Relaxed structures: GaAl4PAs4

In GaAl4PAs4, one As atom in 20 (next to 3 Al and 1 Ga) was replaced by Si, Ge or Se. All runs used one cell of 50 atoms, in which the atoms and the lattice relaxed.

GaAl4PAs4 (Cm), relaxed in r2SCAN:
{"group": "Cm", "cell": {"a": 6.898, "b": 19.924, "c": 3.983, "beta": 125.26}, "sites": [["Al", "4b", 0.4965, 0.0967, 0.9965], ["Al", "4b", 0.4976, 0.3, 0.9976], ["As", "4b", 0.25, 0.4014, 0.7499], ["As", "4b", 0.2503, 0.1987, 0.7503], ["Ga", "2a", 0.0115, 0, 0.0116], ["P", "2a", 0.2497, 0, 0.7498]]}

GaAl4PAs4 (Cm), relaxed in PBEsol:
{"group": "Cm", "cell": {"a": 6.891, "b": 19.907, "c": 3.979, "beta": 125.25}, "sites": [["Al", "4b", 0.4964, 0.0964, 0.9964], ["Al", "4b", 0.4973, 0.3, 0.9973], ["As", "4b", 0.2503, 0.4016, 0.7502], ["As", "4b", 0.2505, 0.1985, 0.7505], ["Ga", "2a", 0.0122, 0, 0.0123], ["P", "2a", 0.2489, 0, 0.749]]}

GaAl4PAs4 (started in Cm), relaxed in HSE06:
{"group": "Imm2", "cell": {"a": 3.988, "b": 19.942, "c": 5.639}, "sites": [["Al", "4d", 0, 0.2, 0.0027], ["Al", "4d", 0, 0.4033, 0.0035], ["As", "4d", 0, 0.0987, 0.2501], ["As", "4d", 0, 0.3014, 0.25], ["Ga", "2a", 0, 0, 0.988], ["P", "2b", 0, 0.5, 0.2496]]}

Si substituting for As (next to 3 Al and 1 Ga) in GaAl4PAs4 (Cm), 1 in 20, relaxed in r2SCAN:
50
Lattice="-7.9422 0.0139 5.6292 3.9892 0.0114 11.2839 -5.9738 9.9816 -2.8144" pbc="T T T"
As -5.971 8.014 -1.407
Al -3.997 3.984 0.041
Al -7.97 8.065 0.017
As -7.947 6.019 1.4
As -3.975 6.031 1.402
P -11.929 9.989 1.409
P -7.943 9.981 1.424
Al -2.025 1.933 2.847
Al -9.94 6.006 2.826
Al -5.96 6.001 2.835
Al -1.993 5.992 2.841
Ga -9.94 9.99 2.753
Ga -5.963 9.982 2.77
As -5.962 3.975 4.226
As -1.975 3.972 4.234
As -9.94 8.02 4.224
As -5.96 8.016 4.236
Al -7.957 4.006 5.657
Al -3.969 4.006 5.656
Al 0.005 4.002 5.669
Al -11.927 8.079 5.657
Al -7.953 8.061 5.659
Al -3.968 8.06 5.661
As -7.944 1.978 7.039
As -3.966 1.977 7.039
As -7.947 6.026 7.044
As -3.974 6.027 7.045
P -7.945 9.98 7.044
As 0.01 1.972 7.051
P -3.973 9.977 7.052
Al -5.953 1.945 8.479
Al -1.98 1.936 8.492
Al 1.997 1.934 8.499
Al -5.959 6.005 8.477
Al -1.989 6.011 8.472
P -5.949 0.02 9.865
As -5.955 3.977 9.861
As -1.978 3.986 9.853
As -9.924 8.03 9.86
As -5.953 8.025 9.855
Ga -3.951 0.018 11.205
Ga 0.005 0.079 11.251
Al -3.962 4.009 11.291
Al -7.934 8.078 11.291
As -3.95 1.984 12.682
Si 0.031 1.979 12.668
As -7.936 6.041 12.682
Al -1.942 1.958 14.116
As -5.946 3.989 15.497
Ga -3.966 0.03 16.846

Si substituting for As (next to 3 Al and 1 Ga) in GaAl4PAs4 (Cm), 1 in 20, relaxed in PBEsol:
50
Lattice="-7.9288 0.0168 5.6227 3.9831 0.0144 11.2718 -5.9655 9.9737 -2.8084" pbc="T T T"
As -5.963 8.012 -1.404
Al -3.99 3.98 0.048
Al -7.96 8.066 0.02
As -7.933 6.018 1.398
As -3.969 6.03 1.4
P -11.912 9.985 1.414
P -7.931 9.975 1.429
Ga -9.926 9.985 2.747
Al -2.024 1.928 2.842
Al -9.924 6.003 2.826
Al -5.95 5.998 2.837
Al -1.991 5.989 2.843
Ga -5.955 9.975 2.767
As -5.954 3.969 4.221
As -1.971 3.965 4.228
As -9.924 8.02 4.219
As -5.951 8.015 4.233
Al -7.945 4.006 5.655
Al -3.963 4.006 5.652
Al 0.005 4.002 5.668
Al -11.908 8.083 5.654
Al -7.942 8.063 5.656
Al -3.961 8.061 5.657
As -7.933 1.974 7.031
As -3.958 1.973 7.028
As 0.01 1.968 7.042
As -7.934 6.028 7.037
As -3.969 6.028 7.037
P -7.932 9.974 7.045
P -3.97 9.97 7.053
Al -5.943 1.942 8.469
Al -1.977 1.932 8.485
Al 1.994 1.93 8.491
Al -5.95 6.004 8.472
Al -1.987 6.01 8.467
As -5.945 3.974 9.85
As -1.973 3.983 9.843
As -9.907 8.032 9.849
As -5.944 8.029 9.842
P -5.937 0.025 9.859
Ga -3.944 0.024 11.19
Ga 0.007 0.083 11.233
Al -3.955 4.009 11.283
Al -7.92 8.084 11.281
As -3.942 1.982 12.669
Si 0.03 1.977 12.653
As -7.923 6.045 12.668
Al -1.933 1.957 14.099
As -5.938 3.989 15.481
Ga -3.958 0.036 16.823

Si substituting for As (next to 3 Al and 1 Ga) in GaAl4PAs4 (Cm), 1 in 20, relaxed in HSE06:
50
Lattice="-7.9558 -0.0048 5.6381 3.9946 -0.0051 11.2999 -5.9729 9.9837 -2.8362" pbc="T T T"
As -5.974 8.015 -1.422
Al -3.994 3.978 0.027
Al -7.971 8.056 0.004
As -7.953 6.016 1.391
As -3.975 6.029 1.393
P -11.94 9.976 1.396
P -7.947 9.974 1.408
Ga -9.946 9.974 2.739
Al -9.946 5.989 2.816
Al -5.964 5.984 2.825
Al -1.994 5.981 2.834
Ga -5.963 9.973 2.753
Al -2.03 1.921 2.855
As -5.963 3.96 4.224
As -1.975 3.965 4.238
As -9.949 8.005 4.218
As -5.962 8.004 4.227
Al -11.939 8.056 5.65
Al -7.968 3.983 5.657
Al -3.973 3.992 5.66
Al 0.011 3.993 5.672
Al -7.96 8.041 5.651
Al -3.971 8.047 5.656
As -7.961 1.962 7.05
As -3.973 1.964 7.05
As -7.952 6.01 7.047
As -3.975 6.018 7.048
P -7.95 9.966 7.031
P -3.971 9.972 7.043
As 0.013 1.964 7.06
Ga -9.935 9.976 8.38
Al -5.964 1.924 8.487
Al -1.982 1.92 8.496
Al 2.003 1.919 8.504
Al -5.963 5.981 8.481
Al -1.985 5.992 8.475
P -5.961 -0.001 9.876
As -5.959 3.956 9.874
As -1.977 3.97 9.86
As -9.934 8.007 9.861
As -5.956 8.008 9.858
Ga -0.004 0.049 11.261
Al -3.96 3.985 11.301
Al -7.941 8.046 11.295
As -3.949 1.962 12.699
Si 0.036 1.971 12.681
As -7.945 6.015 12.694
Al -1.944 1.912 14.139
As -5.948 3.962 15.508
Ga -3.975 -0.011 16.872

Ge substituting for As (next to 3 Al and 1 Ga) in GaAl4PAs4 (Cm), 1 in 20, relaxed in r2SCAN:
50
Lattice="-7.9395 0.0065 5.626 3.9982 0.003 11.2922 -5.9738 9.988 -2.8287" pbc="T T T"
As -5.97 8.019 -1.419
Al -4.002 4.001 0.02
Al -7.968 8.065 0.004
As -7.944 6.021 1.388
As -3.972 6.039 1.394
P -11.925 9.989 1.393
P -7.936 9.979 1.415
Ga -9.936 9.989 2.741
Al -9.937 6.005 2.812
Al -5.959 5.999 2.824
Al -1.992 5.989 2.834
Ga -5.958 9.98 2.762
Al -2.012 1.928 2.864
As -5.956 3.974 4.22
As -1.966 3.974 4.237
As -9.937 8.018 4.211
As -5.954 8.014 4.228
Al -11.923 8.078 5.644
Al -7.952 8.055 5.646
Al -7.957 3.999 5.652
Al -3.964 4 5.654
Al 0.013 4.001 5.672
Al -3.964 8.056 5.654
As -7.938 1.972 7.035
As -3.96 1.972 7.038
As -7.939 6.022 7.037
As -3.968 6.025 7.039
P -7.942 9.977 7.028
P -3.963 9.978 7.042
As 0.018 1.969 7.053
Ga -9.921 9.992 8.378
Al -5.948 1.937 8.478
Al -1.974 1.93 8.491
Al 2.002 1.928 8.502
Al -5.952 5.994 8.472
Al -1.984 6.008 8.467
As -1.973 3.984 9.846
As -9.915 8.024 9.849
As -5.944 8.015 9.849
P -5.942 0.012 9.865
As -5.945 3.968 9.859
Ga 0.004 0.048 11.249
Al -3.953 4.001 11.289
Al -7.926 8.066 11.284
As -3.938 1.975 12.683
Ge 0.052 1.986 12.672
As -7.925 6.033 12.679
Al -1.947 1.94 14.132
As -5.93 3.98 15.492
Ga -3.957 0.01 16.854

Ge substituting for As (next to 3 Al and 1 Ga) in GaAl4PAs4 (Cm), 1 in 20, relaxed in PBEsol:
50
Lattice="-7.9292 0.0131 5.6227 3.9884 0.0103 11.2791 -5.9667 9.9784 -2.8163" pbc="T T T"
As -5.964 8.015 -1.41
Al -3.994 3.999 0.029
Al -7.96 8.067 0.013
As -7.933 6.021 1.392
As -3.968 6.038 1.396
P -11.913 9.985 1.408
P -7.928 9.974 1.427
Ga -9.926 9.986 2.743
Al -9.924 6.004 2.819
Al -5.951 5.997 2.832
Al -1.99 5.988 2.84
Ga -5.952 9.975 2.765
Al -2.009 1.926 2.859
As -5.954 3.971 4.222
As -1.966 3.968 4.234
As -9.926 8.02 4.213
As -5.949 8.014 4.23
Al -11.909 8.086 5.649
Al -7.944 8.06 5.649
Al -7.948 4.004 5.656
Al -3.961 4.004 5.653
Al 0.01 4.003 5.672
Al -3.959 8.059 5.654
As -7.93 1.971 7.03
As -3.956 1.971 7.03
As 0.013 1.966 7.045
As -7.932 6.027 7.036
As -3.968 6.028 7.036
P -7.934 9.973 7.036
P -3.964 9.971 7.047
Al -5.941 1.939 8.471
Al -1.974 1.929 8.486
Al 1.996 1.926 8.495
Al -5.948 5.997 8.473
Al -1.985 6.01 8.465
As -1.973 3.983 9.839
As -9.904 8.03 9.845
As -5.941 8.022 9.842
P -5.936 0.022 9.863
As -5.942 3.969 9.853
Ga -3.942 0.016 11.193
Ga 0.007 0.059 11.228
Al -3.951 4.006 11.285
Al -7.918 8.079 11.28
As -3.938 1.977 12.673
Ge 0.041 1.984 12.66
As -7.919 6.044 12.671
Al -1.944 1.949 14.117
As -5.93 3.985 15.481
Ga -3.955 0.025 16.833

Ge substituting for As (next to 3 Al and 1 Ga) in GaAl4PAs4 (Cm), 1 in 20, relaxed in HSE06:
50
Lattice="-7.9573 -0.0005 5.6451 3.9911 -0.0025 11.3079 -5.9749 9.9895 -2.8333" pbc="T T T"
As -5.976 8.019 -1.417
Al -3.997 4.005 0.013
Al -7.973 8.062 0.008
As -7.955 6.022 1.395
As -3.978 6.04 1.398
P -11.944 9.981 1.408
P -7.95 9.976 1.42
Al -9.948 5.997 2.821
Al -5.967 5.99 2.831
Al -1.994 5.987 2.838
Ga -9.949 9.983 2.751
Ga -5.964 9.978 2.764
Al -5.956 1.925 2.864
Al -2.016 1.924 2.879
As -5.969 3.969 4.237
As -1.977 3.972 4.249
As -9.954 8.012 4.226
As -5.966 8.008 4.236
Al -7.973 3.993 5.669
Al -3.975 3.998 5.67
Al 0.01 3.999 5.681
Al -7.964 8.048 5.658
Al -11.942 8.07 5.662
Al -3.971 8.052 5.66
P -7.958 9.972 7.038
P -3.972 9.976 7.047
As -7.966 1.967 7.058
As -3.976 1.968 7.058
As 0.01 1.967 7.066
As -7.957 6.018 7.058
As -3.981 6.025 7.056
Ga -9.937 9.985 8.393
Al -5.967 1.929 8.497
Al -1.984 1.924 8.504
Al 2.001 1.922 8.51
Al -5.967 5.986 8.492
Al -1.991 6.001 8.481
P -5.964 0.005 9.887
As -5.964 3.961 9.886
As -1.986 3.978 9.864
As -9.938 8.015 9.873
As -5.962 8.011 9.87
Ga -0.003 0.033 11.254
Al -3.963 3.994 11.312
Al -7.946 8.057 11.307
As -3.953 1.967 12.709
Ge 0.033 1.983 12.687
As -7.951 6.027 12.708
Ga -9.957 9.983 14.055
As -5.952 3.971 15.52

Se substituting for As (next to 3 Al and 1 Ga) in GaAl4PAs4 (Cm), 1 in 20, relaxed in r2SCAN:
50
Lattice="-7.9867 0.0033 5.6212 3.9946 0.0065 11.2442 -5.9907 9.9518 -2.8057" pbc="T T T"
As -5.984 7.993 -1.4
Al -3.993 4.041 -0.023
Al -7.975 8.032 0.027
As -7.994 6.001 1.411
As -3.994 5.999 1.422
P -11.967 9.952 1.417
Al -9.991 5.983 2.828
Al -5.999 5.99 2.826
Al -1.938 1.936 2.88
P -2.007 0.002 4.222
As -5.981 3.971 4.221
As -2.005 3.969 4.221
As -9.984 7.996 4.225
As -5.992 8.004 4.22
Ga 0.002 0.009 5.542
Ga -3.99 0.004 5.557
Al -7.983 3.988 5.638
Al 0.003 3.981 5.636
Al -11.978 8.034 5.645
Al -7.986 8.031 5.642
Al -3.997 8.027 5.643
Al -3.992 3.982 5.652
As -7.99 1.965 7.022
As -3.999 1.962 7.035
As 0.004 1.964 7.027
As -7.982 6.005 7.029
As -3.989 6.003 7.037
P -11.985 9.955 7.038
Ga -5.99 9.814 8.259
Al -1.994 1.932 8.444
Al 2 1.933 8.446
Al -9.974 5.987 8.446
Al -5.987 5.978 8.446
Ga -9.998 9.953 8.363
Al -5.993 1.929 8.462
Al -1.99 5.981 8.452
P -2.016 0.012 9.84
P 2.018 0.011 9.838
As -5.991 3.963 9.84
As -2.001 3.952 9.846
As -9.986 8.001 9.845
As -5.989 7.993 9.865
Al -4 3.995 11.259
Al -7.998 8.035 11.272
As -3.986 1.968 12.641
Se 0 1.961 12.653
As -7.988 6.003 12.65
Ga -9.971 9.961 13.986
Al -2.057 1.942 14.126
As -5.983 3.957 15.465

Se substituting for As (next to 3 Al and 1 Ga) in GaAl4PAs4 (Cm), 1 in 20, relaxed in PBEsol:
50
Lattice="-7.9675 0.0033 5.6229 3.9849 0.0064 11.2475 -5.9763 9.951 -2.8066" pbc="T T T"
As -5.969 7.993 -1.403
Al -3.984 4.041 -0.021
Al -7.954 8.033 0.028
As -7.976 6.003 1.411
As -3.984 6.001 1.422
P -11.938 9.951 1.419
P -7.979 9.952 1.419
Al -9.968 5.981 2.833
Al -5.986 5.989 2.829
Al -1.938 1.933 2.882
As -5.964 3.97 4.221
As -2.002 3.968 4.222
As -9.959 7.999 4.223
As -5.979 8.007 4.219
Ga 0.001 0.007 5.541
Ga -3.981 0.005 5.558
Al -7.962 3.989 5.642
Al 0.002 3.982 5.639
Al -11.948 8.035 5.649
Al -7.967 8.035 5.645
Al -3.988 8.029 5.647
Al -3.982 3.982 5.658
As -7.973 1.959 7.018
As -3.991 1.958 7.035
As 0.005 1.96 7.024
As -7.961 6.008 7.029
As -3.979 6.005 7.039
P -11.955 9.953 7.041
Ga -5.976 9.831 8.273
Al -1.988 1.928 8.447
Al 1.997 1.928 8.448
Ga -9.973 9.949 8.364
Al -5.982 1.925 8.465
Al -9.949 5.986 8.45
Al -5.973 5.979 8.452
Al -1.985 5.978 8.457
P -2.012 0.013 9.844
P 2.013 0.011 9.842
As -1.998 3.947 9.846
As -5.977 3.96 9.84
As -9.964 8.003 9.846
As -5.975 7.996 9.866
Al -3.991 3.996 11.265
Al -7.981 8.036 11.277
As -3.974 1.964 12.64
Se 0 1.958 12.651
As -7.969 6.004 12.652
Ga -9.948 9.954 13.988
Al -2.046 1.94 14.131
As -5.967 3.952 15.467

Se substituting for As (next to 3 Al and 1 Ga) in GaAl4PAs4 (Cm), 1 in 20, relaxed in HSE06:
50
Lattice="-7.9794 0.0034 5.6336 3.9876 0.0094 11.2641 -5.9822 9.967 -2.8074" pbc="T T T"
As -5.978 8.001 -1.4
Al -3.987 4.05 -0.018
Al -7.965 8.042 0.033
As -7.986 6.01 1.418
As -3.989 6.01 1.426
P -11.954 9.967 1.416
Al -9.982 5.989 2.839
Al -5.992 5.997 2.835
Al -1.939 1.944 2.888
P -2.006 0.004 4.222
As -5.974 3.978 4.232
As -2.004 3.976 4.231
As -9.973 8.005 4.237
As -5.986 8.013 4.229
Ga -3.987 0.004 5.571
Ga 0.001 0.01 5.553
Al 0.002 3.992 5.647
Al -7.975 3.996 5.652
Al -3.988 3.993 5.666
Al -11.966 8.045 5.662
Al -7.975 8.042 5.658
Al -3.996 8.038 5.659
As -7.985 1.971 7.036
As -3.997 1.969 7.05
As 0.002 1.972 7.038
As -7.975 6.015 7.045
P -11.97 9.971 7.048
As -3.985 6.015 7.053
Ga -5.983 9.832 8.283
Ga -9.983 9.97 8.385
Al -5.99 1.935 8.482
Al -1.992 1.939 8.462
Al 1.997 1.94 8.464
Al -9.965 5.995 8.467
Al -5.982 5.988 8.464
Al -1.988 5.989 8.473
P -2.011 0.012 9.848
P 2.01 0.012 9.846
As -5.987 3.97 9.859
As -2 3.958 9.866
As -9.978 8.012 9.867
As -5.985 8.002 9.885
Al -3.998 4.007 11.283
Al -7.991 8.048 11.298
As -3.984 1.977 12.665
Se -0.004 1.972 12.678
As -7.981 6.015 12.677
Al -2.057 1.952 14.157
As -5.98 3.964 15.496
Ga -3.983 0.012 16.825
